Relaxed structures: RuSi

In RuSi, one Ru atom in 16 was replaced by Pd, Au or Pb. All runs used one cell of 32 atoms, in which the atoms and the lattice relaxed.

Pd substituting for Ru in RuSi (Pm-3m), 1 in 16, relaxed in r2SCAN:
{"group": "Fm-3m", "cell": {"a": 11.693}, "sites": [["Pd", "4a", 0, 0, 0], ["Ru", "4b", 0, 0, 0.5], ["Ru", "8c", 0.25, 0.25, 0.25], ["Ru", "24d", 0, 0.25, 0.25], ["Ru", "24e", 0, 0, 0.2499], ["Si", "32f", 0.1244, 0.1244, 0.3756], ["Si", "32f", 0.1272, 0.1272, 0.1272]]}

Pd substituting for Ru in RuSi (Pm-3m), 1 in 16, relaxed in PBEsol:
{"group": "Fm-3m", "cell": {"a": 11.674}, "sites": [["Pd", "4a", 0, 0, 0], ["Ru", "4b", 0, 0, 0.5], ["Ru", "8c", 0.25, 0.25, 0.25], ["Ru", "24d", 0, 0.25, 0.25], ["Ru", "24e", 0, 0, 0.2497], ["Si", "32f", 0.1245, 0.1245, 0.3755], ["Si", "32f", 0.1271, 0.1271, 0.1271]]}

Pd substituting for Ru in RuSi (Pm-3m), 1 in 16, relaxed in HSE06:
{"group": "Fm-3m", "cell": {"a": 11.645}, "sites": [["Pd", "4a", 0, 0, 0], ["Ru", "4b", 0, 0, 0.5], ["Ru", "8c", 0.25, 0.25, 0.25], ["Ru", "24d", 0, 0.25, 0.25], ["Ru", "24e", 0, 0, 0.2494], ["Si", "32f", 0.1243, 0.1243, 0.3757], ["Si", "32f", 0.1277, 0.1277, 0.1277]]}

Au substituting for Ru in RuSi (Pm-3m), 1 in 16, relaxed in r2SCAN:
{"group": "Fm-3m", "cell": {"a": 11.728}, "sites": [["Au", "4a", 0, 0, 0], ["Ru", "4b", 0, 0, 0.5], ["Ru", "8c", 0.25, 0.25, 0.25], ["Ru", "24d", 0, 0.25, 0.25], ["Ru", "24e", 0, 0, 0.2514], ["Si", "32f", 0.1238, 0.1238, 0.3762], ["Si", "32f", 0.1288, 0.1288, 0.1288]]}

Au substituting for Ru in RuSi (Pm-3m), 1 in 16, relaxed in PBEsol:
{"group": "Fm-3m", "cell": {"a": 11.709}, "sites": [["Au", "4a", 0, 0, 0], ["Ru", "4b", 0, 0, 0.5], ["Ru", "8c", 0.25, 0.25, 0.25], ["Ru", "24d", 0, 0.25, 0.25], ["Ru", "24e", 0, 0, 0.2512], ["Si", "32f", 0.1239, 0.1239, 0.3761], ["Si", "32f", 0.1287, 0.1287, 0.1287]]}

Au substituting for Ru in RuSi (Pm-3m), 1 in 16, relaxed in HSE06:
{"group": "Fm-3m", "cell": {"a": 11.68}, "sites": [["Au", "4a", 0, 0, 0], ["Ru", "4b", 0, 0, 0.5], ["Ru", "8c", 0.25, 0.25, 0.25], ["Ru", "24d", 0, 0.25, 0.25], ["Ru", "24e", 0, 0, 0.2514], ["Si", "32f", 0.1236, 0.1236, 0.3764], ["Si", "32f", 0.1291, 0.1291, 0.1291]]}

Pb substituting for Ru in RuSi (Pm-3m), 1 in 16, relaxed in r2SCAN:
{"group": "Fm-3m", "cell": {"a": 11.818}, "sites": [["Pb", "4a", 0, 0, 0], ["Ru", "4b", 0, 0, 0.5], ["Ru", "8c", 0.25, 0.25, 0.25], ["Ru", "24d", 0, 0.25, 0.25], ["Ru", "24e", 0, 0, 0.2539], ["Si", "32f", 0.1222, 0.1222, 0.3778], ["Si", "32f", 0.1331, 0.1331, 0.1331]]}

Pb substituting for Ru in RuSi (Pm-3m), 1 in 16, relaxed in PBEsol:
{"group": "Fm-3m", "cell": {"a": 11.797}, "sites": [["Pb", "4a", 0, 0, 0], ["Ru", "4b", 0, 0, 0.5], ["Ru", "8c", 0.25, 0.25, 0.25], ["Ru", "24d", 0, 0.25, 0.25], ["Ru", "24e", 0, 0, 0.2537], ["Si", "32f", 0.1224, 0.1224, 0.3776], ["Si", "32f", 0.1328, 0.1328, 0.1328]]}

Pb substituting for Ru in RuSi (Pm-3m), 1 in 16, relaxed in HSE06:
{"group": "Fm-3m", "cell": {"a": 11.767}, "sites": [["Pb", "4a", 0, 0, 0], ["Ru", "4b", 0, 0, 0.5], ["Ru", "8c", 0.25, 0.25, 0.25], ["Ru", "24d", 0, 0.25, 0.25], ["Ru", "24e", 0, 0, 0.2541], ["Si", "32f", 0.122, 0.122, 0.378], ["Si", "32f", 0.1331, 0.1331, 0.1331]]}
